Relaxed structures: Mn3Si

In Mn3Si, the spins of the Mn atoms were started parallel, alternating in sign from one plane of Mn to the next, or absent. The atoms, the lattice and the sizes of the moments relaxed in each state.

Mn3Si (Pm-3n), spins ferromagnetic, relaxed in PBEsol (GPAW):
{"group": "Pm-3n", "cell": {"a": 4.409}, "sites": [["Mn", "6c", 0, 0.5, 0.25], ["Si", "2a", 0, 0, 0]]}

Mn3Si (started in Pm-3n), spins alternating (111) planes, relaxed in PBEsol (GPAW):
{"group": "R-3c", "cell": {"a": 6.235, "c": 7.648}, "sites": [["Mn", "18e", 0, 0.248, 0.25], ["Si", "6b", 0, 0, 0]]}

Mn3Si (Pm-3n), no spin, relaxed in PBEsol (GPAW):
{"group": "Pm-3n", "cell": {"a": 4.403}, "sites": [["Mn", "6c", 0, 0.5, 0.25], ["Si", "2a", 0, 0, 0]]}
